Crystal record: LaPt4Pd (F-43m)

The starting structure is a calculated one from the Alexandria database (agm002307747).

How was it computed?
r2SCAN: meta-GGA DFT (our DFT code), gave the structure
HSE06: hybrid DFT (our DFT code), relaxed for itself

Computing times, on virtual CPUs of a shared AMD EPYC server
Method | k-points | One run
r2SCAN (our DFT code) | 8×8×8 | 35 s on 1 CPU
TM (VASP) | 8×8×8 | not given
revTPSS (VASP) | 8×8×8 | not given
HSE06 (our DFT code) | 7×7×7 | 91 s on 6 CPUs
HISS (our DFT code) | 7×7×7 | 84 s on 6 CPUs
One run is the wall time to compute the 6-atom cell from scratch, at fixed geometry with those k-points, plus any analysis of its bands, orbitals and charges, which differs between methods.

The plasma energy is the unscreened one, from the bands' slopes on the Fermi surface, which was sampled on a fine grid of its own, and not on the k-mesh. It is not the plasmon's energy, which is shifted by transitions between bands. Among metals that have been measured, Drude fits to optical data mostly come within 10% of such values for simple and noble metals. They are up to about 40% lower for transition metals and their compounds, and lower still for strongly correlated ones. Spin-orbit coupling can matter with Pt: in tests on metals with 5d elements, it lowered the plasma energy by 5% typically and 17% at most. The resistivity is only the part that phonons cause in a perfect, ordered crystal, by the Boltzmann equation with harmonic phonons and no thermal expansion. In tests, half of 74 compounds measured 1.1 to 2 times r2SCAN's value, or 1.2 to 2.1 times PBEsol's, in part from their defects. A quarter measured more, carbides often several times as much, and a few about a third less than was computed. Spin-orbit coupling is left out, and can matter with Pt: in tests with Ta, W, Re, Ir and Pt, leaving it out put the resistivity 4 to 36% low. HSE06 tends to make a metal's bands too wide and its moments too large, so a GGA is often nearer to measurement.

Where are the atoms?
{"space_group": "F-43m (No. 216)", "abc_angstrom": [7.593, 7.593, 7.593], "angles": [90, 90, 90], "sites": [["Pd", "4c", 0.25, 0.25, 0.25], ["La", "4a", 0, 0, 0], ["Pt", "16e", 0.1246, 0.1246, 0.6246]]}

What does the calculation predict?
Method | Formation energy (eV/atom) | Volume per atom (Å³) | Resistivity from phonons at 300 K (mean over directions), in μΩ cm | Drude plasma energy (mean over directions), in eV
r2SCAN | −0.750 | 18.24 | 26.9 | 3.84
HSE06 | −0.828 | 18.10 | n/a | n/a

It has no band gap in r2SCAN. It has none in HSE06 or HISS either.

What is known of its stability?
At 0 K, r2SCAN finds no imaginary vibration in a supercell of 48 atoms.